Relaxed structures: CoFe

Films of CoFe with (110) faces were cut to different thicknesses. Each has the bulk's composition, and bare surfaces. The in-plane lattice was held at the bulk's, and all atoms relaxed.

The (110) surface of CoFe (Pm-3m), 6.0 Å film, spin-polarized, relaxed in PBE:
6
Lattice="2.845 0 0 0 4.0234 0 0 0 17.0234" pbc="T T F"
Fe 0 2.012 6.492
Co 1.422 0 6.594
Fe 0 0 8.512
Co 1.422 2.012 8.512
Co 1.422 0 10.429
Fe 0 2.012 10.531

The (110) surface of CoFe (Pm-3m), 10.1 Å film, spin-polarized, relaxed in PBE:
10
Lattice="2.845 0 0 0 4.0234 0 0 0 21.0468" pbc="T T F"
Fe 0 2.012 6.476
Co 1.422 0 6.614
Fe 0 0 8.501
Co 1.422 2.012 8.509
Co 1.422 0 10.523
Fe 0 2.012 10.523
Fe 0 0 12.546
Co 1.422 2.012 12.538
Co 1.422 0 14.433
Fe 0 2.012 14.571
